Relaxed structures: NaAlS2

In NaAlS2, every Al atom was replaced by Sc or Y. Each began in the structure of NaAlS2, and the atoms and the lattice relaxed within its symmetry.

NaAlS2 (R-3m), relaxed in PBEsol (VASP):
{"group": "R-3m", "cell": {"a": 3.537, "c": 19.645}, "sites": [["Al", "3b", 0, 0, 0.5], ["Na", "3a", 0, 0, 0], ["S", "6c", 0, 0, 0.2339]]}

NaAlS2 (R-3m), relaxed in mBEEF (VASP):
{"group": "R-3m", "cell": {"a": 3.547, "c": 19.467}, "sites": [["Al", "3b", 0, 0, 0.5], ["Na", "3a", 0, 0, 0], ["S", "6c", 0, 0, 0.234]]}

NaScS2 (R-3m), relaxed in r2SCAN (VASP):
{"group": "R-3m", "cell": {"a": 3.76, "c": 19.653}, "sites": [["Na", "3a", 0, 0, 0], ["S", "6c", 0, 0, 0.2395], ["Sc", "3b", 0, 0, 0.5]]}

NaScS2 (R-3m), relaxed in mBEEF (VASP):
{"group": "R-3m", "cell": {"a": 3.771, "c": 19.567}, "sites": [["Na", "3a", 0, 0, 0], ["S", "6c", 0, 0, 0.2398], ["Sc", "3b", 0, 0, 0.5]]}

NaYS2 (R-3m), relaxed in r2SCAN (VASP):
{"group": "R-3m", "cell": {"a": 3.972, "c": 19.813}, "sites": [["Na", "3a", 0, 0, 0], ["S", "6c", 0, 0, 0.243], ["Y", "3b", 0, 0, 0.5]]}

NaYS2 (R-3m), relaxed in mBEEF (VASP):
{"group": "R-3m", "cell": {"a": 3.983, "c": 19.735}, "sites": [["Na", "3a", 0, 0, 0], ["S", "6c", 0, 0, 0.2432], ["Y", "3b", 0, 0, 0.5]]}

NaScS2 (R-3m), held on the lattice of NaAlS2, relaxed in r2SCAN (VASP):
{"group": "R-3m", "cell": {"a": 3.549, "c": 19.563}, "sites": [["Na", "3a", 0, 0, 0], ["S", "6c", 0, 0, 0.2422], ["Sc", "3b", 0, 0, 0.5]]}

NaScS2 (R-3m), held on the lattice of NaAlS2, relaxed in PBEsol (VASP):
{"group": "R-3m", "cell": {"a": 3.537, "c": 19.645}, "sites": [["Na", "3a", 0, 0, 0], ["S", "6c", 0, 0, 0.2413], ["Sc", "3b", 0, 0, 0.5]]}

NaScS2 (R-3m), held on the lattice of NaAlS2, relaxed in mBEEF (VASP):
{"group": "R-3m", "cell": {"a": 3.548, "c": 19.467}, "sites": [["Na", "3a", 0, 0, 0], ["S", "6c", 0, 0, 0.2424], ["Sc", "3b", 0, 0, 0.5]]}
